Tetragonal TbNi9Ge2 from first principles

The starting structure is that of TbCo9Si2 (I41/amd), with Co replaced by Ni, and Si replaced by Ge.

Method
VASP relaxed the atoms and the lattice in PBE, with PBE PAW potentials (Ni_pv, Ge_d, Tb_3), a 520 eV cutoff, Gaussian smearing of 0.1 eV and 5×5×5 k-points along the computed cell's own vectors. The spins are collinear and spin–orbit coupling is left out, so no moment has an orbital part. An atom's moment is the part within a sphere round it, so the atoms' moments needn't add up to the cell's.

Computing times, on virtual CPUs of a shared Intel Xeon server
Method | k-points | Work | Runs | Total CPU time
PBE (VASP) | 5×5×5 | 1 cell of 24 atoms, relaxed | 2 | 2.3 h
A total includes any relaxation, mostly from another method's geometry, and further runs for band edges, spin states, other properties or references, whose cells and meshes can differ.

The 4f electrons of Tb are frozen in the core, as in Tb³⁺, so no computed moment includes theirs. By Hund's rules the free ion has 9 μB, from spin and orbit together, and a crystal's field can lower that. The PBE formation energy is against the pure elements, each relaxed by the same method, and has no fitted corrections. In a test on known compounds, such values lay typically 0.05 eV per atom from measured enthalpies, and over 0.18 in one case of ten. It doesn't show whether the crystal is stable against other compounds.

Structure
The crystal is tetragonal, I41/amd (No. 141, origin choice 1), with a = 9.875 Å, c = 6.258 Å. These and the sites are of the conventional cell, and the computed one has 24 atoms.

Element | Site | Position | Spin moment in PBE, without the 4f electrons of Tb (μB)
Ni | 4a | 0, 0, 0 | 0.00
Ni | 32i | 0.2057, 0.1237, 0.1935 | 0.00
Ge | 8c | 0, 1/4, 0.1250 | 0.00
Tb | 4b | 0, 0, 1/2 | 0.00

Results
Net spin moment of the 24-atom cell, without the 4f electrons of Tb: PBE gives 0.00 μB
Formation energy: PBE gives −0.341 eV/atom
Volume: PBE gives 12.71 Å³ per atom

In PBE the state given has no atom with a moment of 0.1 μB or more, and no gap or one of under 0.1 eV. Its spins started with sizes of 1.5 μB on Ni. The crystal was relaxed from a start with parallel spins. No antiparallel start was tried, and one might keep its moments. The relaxation kept the symmetry of the atoms and their starting spins. Any distortions of under 0.02 Å were then averaged out.